Computed properties of Zr2RuCo3 (R-3m)

Zr2RuCo3 was built from Sc2FeCo3 (R-3m) by replacing Fe by Ru, then replacing Sc by Zr.

Method
The geometry is from r2SCAN (our DFT code, 500 eV cutoff) under symmetry constraints. Single-point runs followed with PBEsol+SOC (VASP). Values from the hybrid HSE06 (our DFT code) and PBEsol (our DFT code) follow a separate relaxation.

Computing times, on virtual CPUs of a shared AMD EPYC server
Method | k-points | One run
r2SCAN (our DFT code) | 9×9×9 | 49 s on 1 CPU
PBEsol (our DFT code) | 9×9×9 | 33 s on 1 CPU
PBEsol+SOC (VASP) | 9×9×9 | not given
r2SCAN (our DFT code, second run) | 9×9×9 | 34 s on 1 CPU
SCAN+rVV10 (VASP) | 9×9×9 | not given
HSE06 (our DFT code) | 7×7×7 | 48 s on 4 CPUs
HISS (our DFT code) | 7×7×7 | 53 s on 4 CPUs
PBEsol+DMFT (w2dynamics) | 12×12×12 | not given
One run is the wall time to compute the 6-atom cell from scratch, at fixed geometry with those k-points, plus any analysis of its bands, orbitals and charges, which differs between methods. DMFT's k-points and times are for primitive cells, which can have fewer atoms, and one run covers its bands and all the iterations of its loop.

The properties listed below are for a state with no moment on Co. HSE06 tends to make a metal's bands too wide and its moments too large, so a GGA is often nearer to measurement. The density of states is a broadened average over interpolated bands, and can be 20% or more from the value at the Fermi level itself.

Structure
data_Zr2RuCo3
_symmetry_space_group_name_H-M 'R-3m'
_symmetry_Int_Tables_number 166
_cell_length_a 4.884
_cell_length_b 4.884
_cell_length_c 12.31
_cell_angle_alpha 90
_cell_angle_beta 90
_cell_angle_gamma 120
loop_
_atom_site_label
_atom_site_fract_x
_atom_site_fract_y
_atom_site_fract_z
Zr1 0 0 0.3768
Ru1 0 0 0
Co1 0 0.5 0.5

Properties
Property | r2SCAN | HSE06 | PBEsol | PBEsol+SOC
Formation energy (eV/atom) | −0.214 | 0.077 | −0.364 | n/a
Volume per atom (Å³) | 14.13 | 13.96 | 13.88 | n/a
Bulk modulus (GPa) | n/a | 210 | 215 | n/a
Density of states at E_F (states/eV per atom) | 1.09 | 0.64 | 1.14 | 1.18
Shear modulus (GPa) | n/a | 72 | 90 | n/a
Debye temperature from elasticity (K) | n/a | 391 | 434 | n/a
Highest phonon at Γ (cm⁻¹) | 298 | 309 | 308 | n/a

It has no band gap in r2SCAN. It has none in HSE06 or HISS either. The machine-learned potential MACE-MPA-0 disagrees on the shear modulus, giving 49 GPa. Dynamical mean-field theory (PBEsol+DMFT in w2dynamics; U = 7.3 eV and J = 0.88 eV on Co d; U = 4.7 eV and J = 0.62 eV on Ru d) describes the paramagnet at 600 K. Such results depend on U and J. The paramagnet is a Fermi liquid. It has a mass enhancement of 1.4 and no large unscreened d moment.

Stability
At 0 K, r2SCAN finds no imaginary vibration at the zone centre.